Relaxed structures: CuGaSSe

In CuGaSSe, one Ga atom in 8 was replaced by Zn or Hg. All runs used one cell of 32 atoms, in which the atoms and the lattice relaxed.

Zn substituting for Ga in CuGaSSe (I212121), 1 in 8, relaxed in PBE (GPAW):
32
Lattice="5.5256 -5.4834 0 -5.5417 -5.4996 0 0.008 5.4915 -11.0613" pbc="T T T"
Zn -0.006 -4.119 -9.598
Cu -2.769 -1.377 -9.578
Ga 0.002 1.373 -9.647
Cu 2.765 -1.369 -9.505
S 1.386 -2.739 -8.289
S -1.378 -0.006 -8.303
S 4.144 0.001 -8.289
S 1.382 2.752 -8.303
Cu -2.78 -4.135 -7.063
Cu 2.768 -4.103 -7.063
Ga -0.043 -6.854 -6.969
Ga 0.031 -1.383 -6.969
Se 1.379 -5.431 -5.547
Se -1.391 -2.806 -5.547
Se 4.159 -2.817 -5.514
Se 1.371 0.08 -5.514
Ga -2.769 -1.377 -4.108
Ga 2.765 -1.369 -4.112
Cu -0.006 -4.119 -4.026
Cu 0.002 1.373 -3.965
S -1.389 -5.483 -2.786
S 4.129 -5.488 -2.751
S 1.377 -2.754 -2.786
S -4.141 -2.749 -2.751
Cu -0.032 -6.869 -1.531
Cu 0.02 -1.368 -1.531
Ga -2.78 -4.155 -1.398
Ga 2.768 -4.083 -1.398
Se -1.378 -8.178 -0.006
Se -4.176 -5.558 -0.006
Se 1.379 -5.561 -0.004
Se -1.391 -2.676 -0.004

Hg substituting for Ga in CuGaSSe (I212121), 1 in 8, relaxed in PBE (GPAW):
32
Lattice="5.5361 -5.5093 0 -5.5651 -5.5386 0 0.0145 5.5239 -11.1583" pbc="T T T"
Hg -0.011 -4.143 -9.696
Ga 0.004 1.381 -9.729
Cu -2.779 -1.388 -9.647
Cu 2.772 -1.374 -9.596
S -1.374 -0.007 -8.375
S 1.381 2.769 -8.375
S 1.486 -2.672 -8.236
S 4.057 -0.075 -8.236
Cu -2.841 -4.153 -7.073
Cu 2.819 -4.133 -7.073
Ga -0.059 -6.936 -6.992
Ga 0.037 -1.35 -6.992
Se 1.384 -5.481 -5.615
Se -1.406 -2.805 -5.615
Se 4.19 -2.85 -5.504
Se 1.353 0.102 -5.504
Cu -0.011 -4.143 -4.13
Ga -2.779 -1.388 -4.147
Ga 2.772 -1.374 -4.15
Cu 0.004 1.381 -3.929
S -1.379 -5.496 -2.867
S 1.357 -2.79 -2.867
S 4.117 -5.527 -2.763
S -4.139 -2.759 -2.763
Cu -0.024 -6.866 -1.591
Cu 0.002 -1.42 -1.591
Ga -2.75 -4.18 -1.448
Ga 2.728 -4.106 -1.448
Se -1.475 -8.132 -0.13
Se -4.112 -5.693 -0.13
Se 1.376 -5.585 -0.002
Se -1.398 -2.701 -0.002
